Relaxed structures: Ta3Mo5

One point defect at a time was put into Ta3Mo5: Ta-on-Mo antisite (site 1 of 5); Ta vacancy (next to 4 Mo and 4 Ta). The perfect cell has 32 atoms. Its lattice was held, and the atoms relaxed.

Ta3Mo5 (R3m), relaxed in r2SCAN (our DFT code):
{"group": "R3m", "cell": {"a": 4.526, "c": 22.168}, "sites": [["Mo", "3a", 0, 0, 0.1235], ["Mo", "3a", 0, 0, 0.2496], ["Mo", "3a", 0, 0, 0.3733], ["Mo", "3a", 0, 0, 0.623], ["Mo", "3a", 0, 0, 0.7471], ["Ta", "3a", 0, 0, 0.4965], ["Ta", "3a", 0, 0, 0.8733], ["Ta", "3a", 0, 0, 0.9999]]}

Ta3Mo5 (R3m), relaxed in PBEsol (our DFT code):
{"group": "R3m", "cell": {"a": 4.497, "c": 22.015}, "sites": [["Mo", "3a", 0, 0, 0.1233], ["Mo", "3a", 0, 0, 0.2495], ["Mo", "3a", 0, 0, 0.3733], ["Mo", "3a", 0, 0, 0.6231], ["Mo", "3a", 0, 0, 0.7471], ["Ta", "3a", 0, 0, 0.4966], ["Ta", "3a", 0, 0, 0.8732], ["Ta", "3a", 0, 0, 0.9998]]}

Ta3Mo5 (R3m), relaxed in SG4 (VASP):
{"group": "R3m", "cell": {"a": 4.502, "c": 22.043}, "sites": [["Mo", "3a", 0, 0, 0.1234], ["Mo", "3a", 0, 0, 0.2495], ["Mo", "3a", 0, 0, 0.3733], ["Mo", "3a", 0, 0, 0.6231], ["Mo", "3a", 0, 0, 0.7471], ["Ta", "3a", 0, 0, 0.4966], ["Ta", "3a", 0, 0, 0.8733], ["Ta", "3a", 0, 0, 0.9998]]}

Ta3Mo5 (R3m), relaxed in r2SCAN+SOC (our DFT code):
{"group": "R3m", "cell": {"a": 4.526, "c": 22.168}, "sites": [["Mo", "3a", 0, 0, 0.1235], ["Mo", "3a", 0, 0, 0.2495], ["Mo", "3a", 0, 0, 0.3733], ["Mo", "3a", 0, 0, 0.6229], ["Mo", "3a", 0, 0, 0.7471], ["Ta", "3a", 0, 0, 0.4965], ["Ta", "3a", 0, 0, 0.8733], ["Ta", "3a", 0, 0, 0.9999]]}

A neutral Ta-on-Mo antisite (site 1 of 5) in Ta3Mo5 (R3m), 32-atom cell, relaxed in r2SCAN (our DFT code):
{"group": "R3m", "cell": {"a": 9.052, "c": 22.168}, "sites": [["Mo", "3a", 0, 0, 0.1218], ["Mo", "3a", 0, 0, 0.6238], ["Mo", "3a", 0, 0, 0.7495], ["Mo", "3a", 0, 0, 0.873], ["Mo", "9b", 0.0023, 0.5011, 0.6238], ["Mo", "9b", 0.1667, 0.3335, 0.5805], ["Mo", "9b", 0.1668, 0.3335, 0.0829], ["Mo", "9b", 0.1671, 0.3343, 0.4562], ["Mo", "9b", 0.1679, 0.3358, 0.2062], ["Ta", "3a", 0, 0, 0.2467], ["Ta", "3a", 0, 0, 0.3749], ["Ta", "3a", 0, 0, 0.5002], ["Ta", "3a", 0, 0, 0.9966], ["Ta", "9b", 0.0008, 0.5004, 0.9964], ["Ta", "9b", 0.0009, 0.5004, 0.3733], ["Ta", "9b", 0.1667, 0.3335, 0.8333]]}

A neutral Ta-on-Mo antisite (site 1 of 5) in Ta3Mo5 (R3m), 32-atom cell, relaxed in PBEsol (our DFT code):
{"group": "R3m", "cell": {"a": 8.995, "c": 22.015}, "sites": [["Mo", "3a", 0, 0, 0.122], ["Mo", "3a", 0, 0, 0.6236], ["Mo", "3a", 0, 0, 0.7494], ["Mo", "3a", 0, 0, 0.873], ["Mo", "9b", 0.0021, 0.5011, 0.6236], ["Mo", "9b", 0.1667, 0.3334, 0.5805], ["Mo", "9b", 0.1668, 0.3335, 0.0829], ["Mo", "9b", 0.1671, 0.3342, 0.4564], ["Mo", "9b", 0.1678, 0.3357, 0.2062], ["Ta", "3a", 0, 0, 0.2468], ["Ta", "3a", 0, 0, 0.3747], ["Ta", "3a", 0, 0, 0.5], ["Ta", "3a", 0, 0, 0.9967], ["Ta", "9b", 0.0001, 0.5001, 0.4998], ["Ta", "9b", 0.0005, 0.5002, 0.9966], ["Ta", "9b", 0.0008, 0.5004, 0.3732]]}

A neutral Ta-on-Mo antisite (site 1 of 5) in Ta3Mo5 (R3m), 32-atom cell, relaxed in SG4 (VASP):
{"group": "R3m", "cell": {"a": 9.003, "c": 22.043}, "sites": [["Mo", "3a", 0, 0, 0.122], ["Mo", "3a", 0, 0, 0.6236], ["Mo", "3a", 0, 0, 0.7495], ["Mo", "3a", 0, 0, 0.873], ["Mo", "9b", 0.0022, 0.5011, 0.6236], ["Mo", "9b", 0.1667, 0.3334, 0.5805], ["Mo", "9b", 0.1668, 0.3335, 0.0829], ["Mo", "9b", 0.1671, 0.3342, 0.4564], ["Mo", "9b", 0.1679, 0.3357, 0.2062], ["Ta", "3a", 0, 0, 0.2468], ["Ta", "3a", 0, 0, 0.3747], ["Ta", "3a", 0, 0, 0.5001], ["Ta", "3a", 0, 0, 0.9967], ["Ta", "9b", 0.0001, 0.5, 0.4998], ["Ta", "9b", 0.0005, 0.5003, 0.9966], ["Ta", "9b", 0.0008, 0.5004, 0.3733]]}

A neutral Ta-on-Mo antisite (site 1 of 5) in Ta3Mo5 (R3m), 32-atom cell, relaxed in r2SCAN+SOC (our DFT code):
{"group": "R3m", "cell": {"a": 9.052, "c": 22.168}, "sites": [["Mo", "3a", 0, 0, 0.1217], ["Mo", "3a", 0, 0, 0.6239], ["Mo", "3a", 0, 0, 0.7495], ["Mo", "3a", 0, 0, 0.873], ["Mo", "9b", 0.0023, 0.5011, 0.6239], ["Mo", "9b", 0.1667, 0.3335, 0.5805], ["Mo", "9b", 0.1668, 0.3335, 0.0829], ["Mo", "9b", 0.1671, 0.3343, 0.4561], ["Mo", "9b", 0.1679, 0.3358, 0.2062], ["Ta", "3a", 0, 0, 0.2467], ["Ta", "3a", 0, 0, 0.3749], ["Ta", "3a", 0, 0, 0.5003], ["Ta", "3a", 0, 0, 0.9965], ["Ta", "9b", 0.0009, 0.5004, 0.9963], ["Ta", "9b", 0.0009, 0.5005, 0.3733], ["Ta", "9b", 0.1668, 0.3336, 0.8333]]}

A neutral Ta vacancy (next to 4 Mo and 4 Ta) in Ta3Mo5 (R3m), 32-atom cell, relaxed in r2SCAN (our DFT code):
{"group": "R3m", "cell": {"a": 9.052, "c": 22.168}, "sites": [["Mo", "3a", 0, 0, 0.1231], ["Mo", "3a", 0, 0, 0.2468], ["Mo", "3a", 0, 0, 0.6234], ["Mo", "3a", 0, 0, 0.7475], ["Mo", "3a", 0, 0, 0.8733], ["Mo", "9b", 0.0007, 0.5003, 0.6233], ["Mo", "9b", 0.0062, 0.5031, 0.2478], ["Mo", "9b", 0.1668, 0.3336, 0.4565], ["Mo", "9b", 0.167, 0.334, 0.083], ["Mo", "9b", 0.1671, 0.3341, 0.2068], ["Ta", "3a", 0, 0, 0.4945], ["Ta", "3a", 0, 0, 0.9963], ["Ta", "9b", 0.0004, 0.5002, 0.4998], ["Ta", "9b", 0.0015, 0.5008, 0.3729], ["Ta", "9b", 0.0164, 0.5082, 0.9984]]}

A neutral Ta vacancy (next to 4 Mo and 4 Ta) in Ta3Mo5 (R3m), 32-atom cell, relaxed in PBEsol (our DFT code):
{"group": "R3m", "cell": {"a": 8.995, "c": 22.015}, "sites": [["Mo", "3a", 0, 0, 0.1232], ["Mo", "3a", 0, 0, 0.2471], ["Mo", "3a", 0, 0, 0.6232], ["Mo", "3a", 0, 0, 0.7476], ["Mo", "3a", 0, 0, 0.8733], ["Mo", "9b", 0.0004, 0.5002, 0.6232], ["Mo", "9b", 0.0056, 0.5028, 0.2478], ["Mo", "9b", 0.1668, 0.3335, 0.4566], ["Mo", "9b", 0.167, 0.334, 0.2068], ["Mo", "9b", 0.1672, 0.3343, 0.0828], ["Ta", "3a", 0, 0, 0.4948], ["Ta", "3a", 0, 0, 0.9964], ["Ta", "9b", 0.0003, 0.5001, 0.4997], ["Ta", "9b", 0.0013, 0.5006, 0.373], ["Ta", "9b", 0.0155, 0.5078, 0.9984]]}

A neutral Ta vacancy (next to 4 Mo and 4 Ta) in Ta3Mo5 (R3m), 32-atom cell, relaxed in SG4 (VASP):
{"group": "R3m", "cell": {"a": 9.003, "c": 22.043}, "sites": [["Mo", "3a", 0, 0, 0.1232], ["Mo", "3a", 0, 0, 0.247], ["Mo", "3a", 0, 0, 0.6232], ["Mo", "3a", 0, 0, 0.7476], ["Mo", "3a", 0, 0, 0.8733], ["Mo", "9b", 0.0009, 0.5004, 0.6232], ["Mo", "9b", 0.0056, 0.5028, 0.2478], ["Mo", "9b", 0.1669, 0.3339, 0.4567], ["Mo", "9b", 0.167, 0.3341, 0.2068], ["Mo", "9b", 0.1672, 0.3345, 0.0829], ["Ta", "3a", 0, 0, 0.4945], ["Ta", "3a", 0, 0, 0.9964], ["Ta", "9b", 0.0002, 0.5001, 0.4997], ["Ta", "9b", 0.0014, 0.5007, 0.373], ["Ta", "9b", 0.0162, 0.5081, 0.9985]]}

A neutral Ta vacancy (next to 4 Mo and 4 Ta) in Ta3Mo5 (R3m), 32-atom cell, relaxed in r2SCAN+SOC (our DFT code):
{"group": "R3m", "cell": {"a": 9.052, "c": 22.168}, "sites": [["Mo", "3a", 0, 0, 0.123], ["Mo", "3a", 0, 0, 0.2469], ["Mo", "3a", 0, 0, 0.6235], ["Mo", "3a", 0, 0, 0.7475], ["Mo", "3a", 0, 0, 0.8733], ["Mo", "9b", 0.0009, 0.5004, 0.6234], ["Mo", "9b", 0.006, 0.503, 0.2478], ["Mo", "9b", 0.1669, 0.3338, 0.4565], ["Mo", "9b", 0.167, 0.334, 0.083], ["Mo", "9b", 0.1671, 0.3341, 0.2068], ["Ta", "3a", 0, 0, 0.4944], ["Ta", "3a", 0, 0, 0.9963], ["Ta", "9b", 0.0003, 0.5001, 0.4999], ["Ta", "9b", 0.0015, 0.5008, 0.3729], ["Ta", "9b", 0.0166, 0.5083, 0.9983]]}
